Computed properties of CaRuRhAs2 (I-4m2)

The starting structure is a calculated one from the Alexandria database (agm005020184).

Method
The geometry is from PBEsol (our DFT code, 420 eV cutoff) under symmetry constraints. Values from the hybrid HSE06 (our DFT code) follow a separate relaxation.

Computing times, on virtual CPUs of a shared AMD EPYC server
Method | k-points | One run
PBEsol (our DFT code) | 9×9×9 | 39 s on 1 CPU
r2SCAN (our DFT code) | 9×9×9 | 55 s on 1 CPU
HSE06 (our DFT code) | 7×7×7 | 48 s on 4 CPUs
One run is the wall time to compute the 5-atom cell from scratch, at fixed geometry with those k-points, plus any analysis of its bands, orbitals and charges, which differs between methods.

The plasma energy is the unscreened one, from the bands' slopes on the Fermi surface, which was sampled on a fine grid of its own, and not on the k-mesh. It is not the plasmon's energy, which is shifted by transitions between bands. Among metals that have been measured, Drude fits to optical data mostly come within 10% of such values for simple and noble metals. They are up to about 40% lower for transition metals and their compounds, and lower still for strongly correlated ones. The mean over directions is a root mean square. The resistivity is only the part that phonons cause in a perfect, ordered crystal, by the Boltzmann equation with harmonic phonons and no thermal expansion. In tests, half of 74 compounds measured 1.1 to 2 times r2SCAN's value, or 1.2 to 2.1 times PBEsol's, in part from their defects. A quarter measured more, carbides often several times as much, and a few about a third less than was computed. The mean over directions is the inverse of the mean conductivity, and is near a polycrystal's value. HSE06 tends to make a metal's bands too wide and its moments too large, so a GGA is often nearer to measurement.

Structure
The crystal is tetragonal (I-4m2). Its primitive cell in POSCAR format:
CaRuRhAs2
1.0
0 -4.0904 0
-4.0904 0 0
2.0452 -2.0452 -5.2695
Ca As Ru Rh
1 2 1 1
Direct
0 0 0
0.3733 0.6267 0.2534
0.6267 0.3733 0.7466
0.25 0.25 0.5
0.75 0.75 0.5

Properties
Property | Method and value
Formation energy (eV/atom) | PBEsol gives −0.730, HSE06 gives −0.892
Volume per atom (Å³) | PBEsol gives 17.63, HSE06 gives 17.68
Resistivity from phonons at 300 K (mean over directions), in μΩ cm | PBEsol gives 35.6
Drude plasma energy (mean over directions), in eV | PBEsol gives 3.72

It has no band gap in PBEsol. It has none in HSE06 either. VdW-DF2 in the program VASP disagrees on the volume per atom, giving 20.80 Å³.

Stability
At 0 K, PBEsol finds no imaginary vibration in a supercell of 320 atoms, though r2SCAN in our DFT code finds an imaginary vibration in a supercell of 320 atoms, which may only come from too few k-points.